Relaxed structures: Pb2Si2CGe3

In Pb2Si2CGe3, every Pb atom was replaced by Nb or Ta. Each began in the structure of Pb2Si2CGe3, and the atoms and the lattice relaxed within its symmetry.

Pb2Si2CGe3 (Cmm2), unstable to distortion according to a learned potential, relaxed in r2SCAN (VASP):
{"group": "Cmm2", "cell": {"a": 7.049, "b": 8.21, "c": 6.324}, "sites": [["C", "2a", 0, 0, 0.1784], ["Ge", "2b", 0, 0.5, 0.2345], ["Ge", "4c", 0.25, 0.25, 0.8138], ["Pb", "4e", 0, 0.2151, 0.4565], ["Si", "4d", 0.2219, 0, 0.0233]]}

Pb2Si2CGe3 (Cmm2), unstable to distortion according to a learned potential, relaxed in PBEsol (VASP):
{"group": "Cmm2", "cell": {"a": 6.975, "b": 8.21, "c": 6.31}, "sites": [["C", "2a", 0, 0, 0.1819], ["Ge", "2b", 0, 0.5, 0.2365], ["Ge", "4c", 0.25, 0.25, 0.8144], ["Pb", "4e", 0, 0.2133, 0.4533], ["Si", "4d", 0.2222, 0, 0.0231]]}

Nb2Si2CGe3 (Cmm2), relaxed in r2SCAN (VASP):
{"group": "Cmm2", "cell": {"a": 5.301, "b": 8.063, "c": 6.536}, "sites": [["C", "2a", 0, 0, 0.1709], ["Ge", "2b", 0, 0.5, 0.4005], ["Ge", "4c", 0.25, 0.25, 0.7831], ["Nb", "4e", 0, 0.1714, 0.4271], ["Si", "4d", 0.2244, 0.5, 0.0042]]}

Nb2Si2CGe3 (Cmm2), relaxed in PBEsol (VASP):
{"group": "Cmm2", "cell": {"a": 5.254, "b": 8.015, "c": 6.526}, "sites": [["C", "2a", 0, 0, 0.1732], ["Ge", "2b", 0, 0.5, 0.4079], ["Ge", "4c", 0.25, 0.25, 0.7799], ["Nb", "4e", 0, 0.1717, 0.4256], ["Si", "4d", 0.224, 0.5, 0.0039]]}

Ta2Si2CGe3 (Cmm2), unstable to distortion according to a learned potential, relaxed in r2SCAN (VASP):
{"group": "Cmm2", "cell": {"a": 5.297, "b": 8.063, "c": 6.521}, "sites": [["C", "2a", 0, 0, 0.1731], ["Ge", "2b", 0, 0.5, 0.3978], ["Ge", "4c", 0.25, 0.25, 0.7835], ["Si", "4d", 0.225, 0.5, 0.0034], ["Ta", "4e", 0, 0.172, 0.4277]]}

Ta2Si2CGe3 (Cmm2), unstable to distortion according to a learned potential, relaxed in PBEsol (VASP):
{"group": "Cmm2", "cell": {"a": 5.256, "b": 8.04, "c": 6.501}, "sites": [["C", "2a", 0, 0, 0.1747], ["Ge", "2b", 0, 0.5, 0.4052], ["Ge", "4c", 0.25, 0.25, 0.7812], ["Si", "4d", 0.2243, 0.5, 0.003], ["Ta", "4e", 0, 0.1725, 0.4259]]}

Nb2Si2CGe3 (Cmm2), held on the lattice of Pb2Si2CGe3, relaxed in r2SCAN (VASP):
{"group": "Cmm2", "cell": {"a": 7.049, "b": 8.21, "c": 6.324}, "sites": [["C", "2a", 0, 0, 0.218], ["Ge", "2b", 0, 0.5, 0.2771], ["Ge", "4c", 0.25, 0.25, 0.7804], ["Nb", "4e", 0, 0.2055, 0.4367], ["Si", "4d", 0.2226, 0, 0.0353]]}

Nb2Si2CGe3 (Cmm2), held on the lattice of Pb2Si2CGe3, relaxed in PBEsol (VASP):
{"group": "Cmm2", "cell": {"a": 6.975, "b": 8.209, "c": 6.31}, "sites": [["C", "2a", 0, 0, 0.2154], ["Ge", "2b", 0, 0.5, 0.2922], ["Ge", "4c", 0.25, 0.25, 0.7757], ["Nb", "4e", 0, 0.2004, 0.4347], ["Si", "4d", 0.225, 0, 0.0358]]}
